Computed properties of Co2NiIn3 (P-3m1)

Co2NiIn3 was built from Co2NiAl3 (P-3m1; itself made from CoAl by substitution) by replacing Al by In.

Structure relaxed by PBE in the program VASP. Also run on that structure: TPSS (VASP) and all-electron LDA (VWN) (FLEUR). Relaxed separately: the machine-learned potential PET-OMat-S.

Computing times, on virtual CPUs of a shared server
Method | k-points | One run
PBE (VASP) | 10×10×7 | not given
LDA (VWN) (FLEUR) | 10×10×7 | 24 min on 2 CPUs
TPSS (VASP) | 10×10×7 | not given
PET-OMat-S | n/a | under 1 s on 1 CPU
One run is the wall time to compute the 6-atom cell from scratch, at fixed geometry with those k-points, plus any analysis of its bands, orbitals and charges, which differs between methods.

The density of states is a broadened average over interpolated bands, and can be 20% or more from the value at the Fermi level itself. Bulk Co2NiIn3 was computed with parallel spins. At its relaxed geometry under PBE, the lower of two antiparallel starts ends about 25 meV per magnetic atom higher, and no other order was tried.

The crystal is trigonal (P-3m1). Its primitive cell in POSCAR format:
Co2NiIn3
1.0
4.4459 0 0
-2.223 3.8503 0
0 0 5.4464
In Co Ni
3 2 1
Direct
0.6667 0.3333 0.3326
0 0 0
0.3333 0.6667 0.6674
0.3333 0.6667 0.1651
0.6667 0.3333 0.8349
0 0 0.5

At 0 K, PET-OMat-S finds no imaginary vibration in a supercell of 48 atoms. In PBE it is unstable against its elements.

Property | Method and value
Formation energy (eV/atom) | PBE gives 0.066, PET-OMat-S gives 0.067
Spin moment per atom (μB) | PBE gives 0.30, TPSS gives 0.31, LDA (VWN) gives 0.25
Volume per atom (Å³) | PBE gives 15.54, PET-OMat-S gives 15.42
Bulk modulus (GPa) | PET-OMat-S gives 116
Density of states at E_F (states/eV per atom) | PBE gives 0.50, TPSS gives 0.42, LDA (VWN) gives 0.68

It has no band gap in PBE, and the states at the Fermi level are mainly Co d.